Relaxed structures: Ag15HgAl8

A second Hg atom was put on Ag sites at different distances from the first, in Hg-doped Ag2Al. All runs used one cell of 24 atoms, in which the atoms and the lattice relaxed.

Ag15HgAl8 (C2/m), relaxed in r2SCAN (doubtful: the k-mesh, or the interpolation on it, may be too coarse):
{"group": "C2/m", "cell": {"a": 10.022, "b": 11.565, "c": 7.717, "beta": 116.18}, "sites": [["Ag", "2b", 0, 0.5, 0], ["Ag", "4g", 0, 0.2507, 0], ["Ag", "8j", 0.0367, 0.3743, 0.3431], ["Ag", "8j", 0.0418, 0.1257, 0.3492], ["Ag", "8j", 0.2492, 0.3743, 0.0031], ["Al", "4i", 0.2161, 0.5, 0.6704], ["Al", "4i", 0.2261, 0, 0.6745], ["Al", "8j", 0.2229, 0.2502, 0.6754], ["Hg", "2a", 0, 0, 0]]}

Ag15HgAl8 (C2/m), relaxed in PBEsol (doubtful: the k-mesh, or the interpolation on it, may be too coarse):
{"group": "C2/m", "cell": {"a": 9.905, "b": 11.532, "c": 7.66, "beta": 116.33}, "sites": [["Ag", "2b", 0, 0.5, 0], ["Ag", "4g", 0, 0.2504, 0], ["Ag", "8j", 0.0387, 0.3741, 0.3433], ["Ag", "8j", 0.0427, 0.1255, 0.3487], ["Ag", "8j", 0.249, 0.3744, 0.0023], ["Al", "4i", 0.2127, 0.5, 0.6701], ["Al", "4i", 0.2234, 0, 0.6758], ["Al", "8j", 0.2207, 0.2502, 0.6765], ["Hg", "2a", 0, 0, 0]]}

Ag15HgAl8 (C2/m), relaxed in r2SCAN+D4 (doubtful: the k-mesh, or the interpolation on it, may be too coarse):
{"group": "C2/m", "cell": {"a": 9.964, "b": 11.524, "c": 7.683, "beta": 116.15}, "sites": [["Ag", "2b", 0, 0.5, 0], ["Ag", "4g", 0, 0.2507, 0], ["Ag", "8j", 0.0371, 0.3743, 0.3432], ["Ag", "8j", 0.0417, 0.1256, 0.3489], ["Ag", "8j", 0.2492, 0.3743, 0.0029], ["Al", "4i", 0.2158, 0.5, 0.6703], ["Al", "4i", 0.2255, 0, 0.6744], ["Al", "8j", 0.2225, 0.2501, 0.6752], ["Hg", "2a", 0, 0, 0]]}

Ag7HgAl4 (P1), close pair, relaxed in r2SCAN (doubtful: the k-mesh, or the interpolation on it, may be too coarse):
24
Lattice="3.5005 0.0031 6.8856 -5.0178 5.8327 0.0509 -5.029 -5.8422 0.0514" pbc="T T T"
Ag -2.491 1.448 0.03
Ag -7.505 -1.462 0.08
Ag -5.005 -0.024 0.076
Hg -4.981 2.936 0.077
Al -4.23 -4.389 2.327
Al -4.169 -1.459 2.288
Al -4.108 1.43 2.332
Al -4.134 4.406 2.334
Ag -1.672 -0.018 2.384
Ag -1.672 2.927 2.408
Ag -1.766 -2.916 2.452
Ag -6.719 -0.011 2.474
Ag -4.841 2.921 4.535
Ag -4.817 -2.913 4.573
Ag -4.847 -0.02 4.56
Ag 0.143 -0.007 4.557
Al -2.344 1.441 4.635
Al -2.419 -4.39 4.687
Al -2.378 -1.451 4.697
Al -2.399 4.393 4.664
Ag -1.546 -2.91 6.913
Ag 0.969 -1.455 6.906
Ag 3.469 0.01 6.858
Hg -4.07 1.44 6.956

Ag7HgAl4 (P1), close pair, relaxed in PBEsol (doubtful: the k-mesh, or the interpolation on it, may be too coarse):
24
Lattice="3.4719 0.0041 6.8253 -4.9596 5.8192 0.0425 -4.9746 -5.8322 0.0433" pbc="T T T"
Ag -2.465 1.444 0.028
Ag -7.425 -1.46 0.069
Ag -4.95 -0.024 0.062
Hg -4.925 2.927 0.062
Al -4.216 -4.379 2.3
Al -4.145 -1.462 2.253
Al -4.088 1.422 2.303
Al -4.109 4.4 2.303
Ag -1.747 -2.914 2.421
Ag -6.649 -0.007 2.436
Ag -1.668 -0.026 2.359
Ag -1.668 2.925 2.381
Ag -4.744 -2.906 4.522
Ag -4.776 -0.023 4.514
Ag 0.166 -0.006 4.514
Ag -4.767 2.911 4.491
Al -2.355 -4.377 4.647
Al -2.277 1.434 4.578
Al -2.339 4.388 4.616
Al -2.317 -1.451 4.655
Ag 0.971 -1.455 6.839
Ag 3.442 0.01 6.804
Ag -1.518 -2.906 6.851
Hg -4.012 1.436 6.883

Ag7HgAl4 (C2/m), far pair, relaxed in r2SCAN (doubtful: the k-mesh, or the interpolation on it, may be too coarse):
{"group": "C2/m", "cell": {"a": 10.065, "b": 11.686, "c": 7.703, "beta": 116.3}, "sites": [["Ag", "4g", 0, 0.25, 0], ["Ag", "8j", 0.0396, 0.1267, 0.3467], ["Ag", "8j", 0.0397, 0.3734, 0.3469], ["Ag", "8j", 0.25, 0.3732, 0.9999], ["Al", "4i", 0.2173, 0, 0.6683], ["Al", "4i", 0.2174, 0.5, 0.6684], ["Al", "8j", 0.222, 0.25, 0.6742], ["Hg", "2a", 0, 0, 0], ["Hg", "2b", 0, 0.5, 0]]}

Ag7HgAl4 (C2/m), far pair, relaxed in PBEsol (doubtful: the k-mesh, or the interpolation on it, may be too coarse):
{"group": "C2/m", "cell": {"a": 9.952, "b": 11.645, "c": 7.642, "beta": 116.38}, "sites": [["Ag", "4g", 0, 0.25, 0], ["Ag", "8j", 0.0411, 0.3733, 0.3466], ["Ag", "8j", 0.0412, 0.1267, 0.3467], ["Ag", "8j", 0.25, 0.1266, 0.9999], ["Al", "4i", 0.2137, 0.5, 0.6685], ["Al", "4i", 0.2138, 0, 0.6686], ["Al", "8j", 0.2198, 0.25, 0.6757], ["Hg", "2a", 0, 0, 0], ["Hg", "2b", 0, 0.5, 0]]}

Ag7HgAl4 (C2/m), far pair, relaxed in r2SCAN+D4 (doubtful: the k-mesh, or the interpolation on it, may be too coarse):
{"group": "C2/m", "cell": {"a": 10.004, "b": 11.635, "c": 7.674, "beta": 116.28}, "sites": [["Ag", "4g", 0, 0.25, 0], ["Ag", "8j", 0.0397, 0.3734, 0.3465], ["Ag", "8j", 0.0399, 0.1265, 0.3468], ["Ag", "8j", 0.2499, 0.1267, 0.9998], ["Al", "4i", 0.217, 0.5, 0.6682], ["Al", "4i", 0.2172, 0, 0.6686], ["Al", "8j", 0.2215, 0.2501, 0.6741], ["Hg", "2a", 0, 0, 0], ["Hg", "2b", 0, 0.5, 0]]}
